Computed properties of KNi2PBr (I4mm)

The starting structure is that of KNi2Se2 (I4/mmm), with Se replaced by equal parts of P and Br in one ordered arrangement.

PBE: plane-wave DFT (VASP), gave the structure

Computing times, on virtual CPUs of a shared server
Method | k-points | Work | Runs | Total CPU time
PBE (VASP) | 9×9×9 | 5 cells of 5 atoms, relaxed, some with phonons | 48 | 1.8 h
TPSS (VASP) | 9×9×9 | 5 cells of 5 atoms, fixed geometry | 11 | 58 min
This crystal was computed as one of a series. A total includes any relaxation, mostly from another method's geometry, and further runs for band edges, spin states, other properties or references, whose cells and meshes can differ.

A machine-learned potential finds that this structure, once disturbed, distorts and gains at least 58 meV per atom. The properties listed below are for a state with no moment on Ni. The formation energy's elemental references include the Br2 molecule and orthorhombic P. The density of states is a broadened average over interpolated bands, and can be 20% or more from the value at the Fermi level itself. The k-mesh alone can make changes of about 3% in the density of states, so its trend here is hardly resolved.

Property | PBE
Formation energy (eV/atom) | −0.478
Volume per atom (Å³) | 20.48
Density of states at E_F (states/eV per atom) | 0.71
Highest phonon at Γ (cm⁻¹) | 355

It has no band gap in PBE, and the states at the Fermi level are mainly Ni d. The machine-learned potential SevenNet-l3i5 has no result, as it relaxes the crystal to another structure.

At 0 K, PBE finds it unstable, with imaginary vibration at the zone centre (down to 36i cm⁻¹).

The crystal is tetragonal (I4mm). Its primitive cell in JSON:
{"lattice_angstrom": [[0.0, -3.6813, 0.0], [-3.6813, 0.0, 0.0], [1.8406, -1.8406, -7.5549]], "species": ["P", "K", "Ni", "Ni", "Br"], "fractional": [[0.3478, 0.6522, 0.3044], [0.9874, 0.0126, 0.0252], [0.7694, 0.7306, 0.4613], [0.2694, 0.2306, 0.4613], [0.6261, 0.3739, 0.7479]]}